Relaxed structures: Ti2HfCN2

One point defect at a time was put into Ti2HfCN2: Ti vacancy (next to 3 C and 3 N); Hf vacancy; B interstitial. The perfect cell has 24 atoms. Its lattice was held, and the atoms relaxed.

A neutral Ti vacancy (next to 3 C and 3 N) in Ti2HfCN2 (P3m1), 24-atom cell, relaxed in PBEsol (VASP):
{"group": "P3m1", "cell": {"a": 6.164, "c": 7.485}, "sites": [["C", "1b", "1/3", "2/3", 0.1795], ["C", "3d", 0.3429, 0.1715, 0.1754], ["Hf", "1c", "2/3", "1/3", 0.9925], ["Hf", "3d", 0.1651, 0.3301, 0.0093], ["N", "1a", 0, 0, 0.818], ["N", "1c", "2/3", "1/3", 0.5007], ["N", "3d", 0.1731, 0.3462, 0.5147], ["N", "3d", 0.5, 0, 0.8202], ["Ti", "1b", "1/3", "2/3", 0.6615], ["Ti", "3d", 0.3223, 0.1612, 0.6473], ["Ti", "3d", 0.503, 0.006, 0.3358]]}

A neutral B interstitial in Ti2HfCN2 (P3m1), 24-atom cell, relaxed in PBEsol (VASP):
{"group": "P3m1", "cell": {"a": 6.164, "c": 7.485}, "sites": [["B", "1a", 0, 0, 0.2197], ["C", "1c", "2/3", "1/3", 0.1791], ["C", "3d", 0.15, 0.3001, 0.1758], ["Hf", "1a", 0, 0, 0.9402], ["Hf", "3d", 0.0003, 0.5001, 0.0056], ["N", "1a", 0, 0, 0.5156], ["N", "1b", "1/3", "2/3", 0.8208], ["N", "3d", 0.0027, 0.5013, 0.5023], ["N", "3d", 0.3463, 0.1731, 0.8133], ["Ti", "1b", "1/3", "2/3", 0.343], ["Ti", "1c", "2/3", "1/3", 0.6677], ["Ti", "3d", 0.1722, 0.3444, 0.6481], ["Ti", "3d", 0.3567, 0.1783, 0.3525]]}
